Crystal record: In2Ga2Se3S3 (Cm)

In2Ga2Se3S3 was derived from InGaS3 (Cm; itself made from Ga2O3 by substitution) by replacing 50% of the S by O in an ordered pattern, then replacing O by Se.

How was it computed?
Structure relaxed by r2SCAN in the program VASP. Also run on that structure: the hybrid HSE06@PBE (GPAW). Relaxed separately: PBEsol (ABINIT).

Computing times, on virtual CPUs of a shared Intel Xeon server
Method | k-points | One run
r2SCAN (VASP) | 6×3×6 | not given
PBEsol (ABINIT) | 6×3×6 | 14 min on 16 CPUs
r2SCAN+D3(BJ) (VASP) | 6×3×6 | not given
HSE06@PBE (GPAW) | 4×2×4 | not given
One run is the wall time to compute the 10-atom cell from scratch, at fixed geometry with those k-points, plus any analysis of its bands, orbitals and charges, which differs between methods.

An atom moved by 0.9 Å as the cell relaxed, so its bonds may not be those that it was built with. The formation energy's elemental references include the S8 molecule.

Where are the atoms?
The crystal is monoclinic (Cm). Its primitive cell in JSON:
{"lattice_angstrom": [[0.0, 3.93, 0.0], [-1.5863, 0.0, 7.3441], [7.9272, -1.965, 0.1604]], "species": ["Se", "Se", "Se", "S", "S", "S", "Ga", "Ga", "In", "In"], "fractional": [[0.5119, 0.3269, 0.0237], [0.5059, 0.8107, 0.0119], [0.8094, 0.8856, 0.6189], [0.1649, 0.557, 0.3297], [0.8183, 0.4095, 0.6366], [0.1766, 0.0999, 0.3531], [0.6646, 0.282, 0.3293], [0.0963, 0.7991, 0.1926], [0.3311, 0.6547, 0.6622], [0.921, 0.1745, 0.8419]]}

What is known of its stability?
At 0 K, the machine-learned potential MACE-MPA-0+D3(BJ) finds it unstable against strain.

What does the calculation predict?
Band gap (eV): r2SCAN gives 0.93, HSE06@PBE gives 1.20, PBEsol gives 0.66
Formation energy (eV/atom): r2SCAN gives −0.631, PBEsol gives −0.501
Volume per atom (Å³): r2SCAN gives 22.98, PBEsol gives 22.38
Harmonic-mean electron mass (m_e): r2SCAN gives 0.185

In r2SCAN the gap is indirect.